Relaxed structures: Cu2CoSnS4

In Cu2CoSnS4, every Cu atom was replaced by Li, Ag or Au. Each began in the structure of Cu2CoSnS4, and the atoms and the lattice relaxed within its symmetry.

Ag2CoSnS4 (Fmm2), spin-polarized, relaxed in PBEsol (GPAW):
{"group": "Fmm2", "cell": {"a": 7.682, "b": 7.696, "c": 11.6}, "sites": [["Ag", "8b", 0.25, 0.25, 0.2497], ["Co", "4a", 0, 0, 0], ["S", "8c", 0, 0.228, 0.8851], ["S", "8d", 0.2285, 0, 0.1154], ["Sn", "4a", 0, 0, 0.4996]]}
